Relaxed structures: Mg2TeS

One point defect at a time was put into Mg2TeS: Te vacancy; Mg interstitial; F interstitial. The perfect cell has 32 atoms. Its lattice was held, and the atoms relaxed.

A neutral Te vacancy in Mg2TeS (P-4m2), 32-atom cell, relaxed in PBE (VASP):
{"group": "I-42m", "cell": {"a": 12.227, "c": 12.092}, "sites": [["Mg", "8i", 0.1062, 0.1062, 0.3717], ["Mg", "8i", 0.1278, 0.1278, 0.8581], ["Mg", "16j", 0.1252, 0.372, 0.145], ["S", "16j", 0.0009, 0.2456, 0.746], ["Te", "2a", 0, 0, 0], ["Te", "4c", 0, 0.5, 0], ["Te", "8i", 0.2424, 0.2424, 0.4983]]}

A neutral Mg interstitial in Mg2TeS (P-4m2), 32-atom cell, relaxed in PBE (VASP):
33
Lattice="6.1137 -6.1137 6.0461 6.1137 6.1137 6.0461 -6.1137 6.1137 6.0461" pbc="T T T"
Mg -0.023 3.099 3.317
Mg 2.436 -0.36 3.799
S 4.553 4.602 4.636
S 1.469 1.72 4.682
S -1.453 4.615 4.796
Mg 2.785 -2.748 5.735
Mg 3.086 3.057 5.954
Te -4.485 4.488 7.364
Te -1.434 1.57 7.535
Te 4.485 -4.454 7.563
Te 7.624 -1.507 7.632
Te 1.44 4.584 7.621
Te 4.71 1.652 7.741
Mg -1.592 4.622 7.749
Te -1.602 7.518 7.707
Te 1.536 -1.514 7.929
Mg 9.234 0.005 9.294
Mg 3.061 6.103 9.29
Mg 3.19 0.041 9.449
Mg -0.072 9.12 9.445
Mg 0.21 2.854 9.454
Mg 6.402 3.41 9.618
S -1.405 4.523 10.438
S 7.753 1.51 10.57
S 1.443 7.491 10.568
S 4.448 4.604 10.686
S 1.623 1.457 10.775
Mg 2.998 8.976 11.663
Mg 6.344 5.863 11.825
Mg 6.252 0.205 11.877
Mg 3.06 3.053 12.015
Mg -0.066 6.098 11.962
Mg 6.058 6.148 18.013

A neutral F interstitial in Mg2TeS (P-4m2), 32-atom cell, relaxed in PBE (VASP):
{"group": "I-42m", "cell": {"a": 12.227, "c": 12.092}, "sites": [["F", "2b", 0, 0, 0.5], ["Mg", "8i", 0.1071, 0.1071, 0.594], ["Mg", "8i", 0.1312, 0.1312, 0.1003], ["Mg", "16j", 0.1253, 0.3741, 0.8913], ["S", "8f", 0, 0.2534, 0], ["S", "8g", 0, 0.2559, 0.5], ["Te", "4d", 0, 0.5, 0.25], ["Te", "4e", 0, 0, 0.2299], ["Te", "8i", 0.2414, 0.2414, 0.7439]]}
